Relaxed structures: Li2NbAsO6

In Li2NbAsO6, one As atom in 4 was replaced by P or Sn. All runs used one cell of 40 atoms, in which the atoms and the lattice relaxed.

P substituting for As in Li2NbAsO6 (R3), 1 in 4, relaxed in PBE (VASP):
{"group": "R3", "cell": {"a": 10.125, "c": 14.181}, "sites": [["As", "9b", 0.1659, 0.8317, 0.1813], ["Li", "3a", 0, 0, 0.3588], ["Li", "3a", 0, 0, 0.6364], ["Li", "9b", 0.0058, 0.5038, 0.6339], ["Li", "9b", 0.0064, 0.5044, 0.3611], ["Nb", "3a", 0, 0, 0.1455], ["Nb", "9b", 0.1684, 0.3389, 0.4813], ["O", "9b", 0.0013, 0.195, 0.5783], ["O", "9b", 0.0019, 0.6919, 0.5786], ["O", "9b", 0.0213, 0.8367, 0.0928], ["O", "9b", 0.0231, 0.3392, 0.093], ["O", "9b", 0.025, 0.1666, 0.2431], ["O", "9b", 0.1403, 0.1374, 0.7629], ["O", "9b", 0.1509, 0.0178, 0.9039], ["O", "9b", 0.1589, 0.682, 0.0949], ["P", "3a", 0, 0, 0.8441]]}

Sn substituting for As in Li2NbAsO6 (R3), 1 in 4, spin-polarized, relaxed in PBE (VASP):
{"group": "R3", "cell": {"a": 10.309, "c": 14.381}, "sites": [["As", "9b", 0.0003, 0.5002, 0.8457], ["Li", "3a", 0, 0, 0.3659], ["Li", "3a", 0, 0, 0.6358], ["Li", "9b", 0.1592, 0.3397, 0.9697], ["Li", "9b", 0.1672, 0.8265, 0.6928], ["Nb", "3a", 0, 0, 0.1509], ["Nb", "9b", 0.0015, 0.5017, 0.1467], ["O", "9b", 0.0233, 0.6697, 0.2396], ["O", "9b", 0.0252, 0.3409, 0.0944], ["O", "9b", 0.0261, 0.1691, 0.2431], ["O", "9b", 0.0263, 0.8449, 0.0936], ["O", "9b", 0.1524, 0.4792, 0.2409], ["O", "9b", 0.1625, 0.6854, 0.0938], ["O", "9b", 0.1628, 0.1499, 0.7546], ["O", "9b", 0.1778, 0.4739, 0.5833], ["Sn", "3a", 0, 0, 0.8534]]}
